Li2CoCuO4 (I-4m2)

This crystal was derived from Li2FeCuO4 (I-4m2) by replacing Fe by Co.

PBEsol: plane-wave DFT (VASP), gave the structure
PET-OMat-S: machine-learned potential, relaxed for itself
r2SCAN: meta-GGA DFT (VASP), at the PBEsol geometry

Computing times, on virtual CPUs of a shared server
Method | k-points | One run
PBEsol (VASP) | 12×12×12 | 2.3 min on 4 CPUs
r2SCAN (VASP) | 12×12×12 | 14 min on 12 CPUs
PET-OMat-S | n/a | under 1 s on 1 CPU
One run is the wall time to compute the 8-atom cell from scratch, at fixed geometry with those k-points, plus any analysis of its bands, orbitals and charges, which differs between methods.

A machine-learned potential finds that this structure, once disturbed, distorts and gains at least 7 meV per atom. The density of states is a broadened average over interpolated bands, and can be 20% or more from the value at the Fermi level itself. PBEsol often misses the gap of magnetic compounds like this one. Bulk Li2CoCuO4 was computed with parallel spins. At its relaxed geometry under PBEsol, the lower of two antiparallel starts ends within 15 meV per magnetic atom, so the true order is left open.

The crystal is tetragonal (I-4m2). Its primitive cell in extended XYZ format, in Å:
8
Lattice="4.1971 0 2.7883 4.1971 0 -2.7883 -4.1971 2.7883 0" pbc="T T T"
Li 2.099 1.394 1.394
Li 0 0 0
O 0.149 1.394 -1.394
O 4.048 1.394 -1.394
O 6.075 0 0
O 2.319 0 0
Co 4.197 0 0
Cu 2.099 1.394 -1.394

Property | Method and value
Formation energy (eV/atom) | PBEsol gives −1.303
Spin moment per atom (μB) | PBEsol gives 0.15, r2SCAN gives 0.30
Volume per atom (Å³) | PBEsol gives 8.16, PET-OMat-S gives 8.64
Bulk modulus (GPa) | PET-OMat-S gives 114
Density of states at E_F (states/eV per atom) | PBEsol gives 0.62, r2SCAN gives 0.35

It has no band gap in PBEsol, and the states at the Fermi level are mainly Co d and O p.

At 0 K, PET-OMat-S finds it unstable, with imaginary vibration in a supercell of 64 atoms (down to 207i cm⁻¹).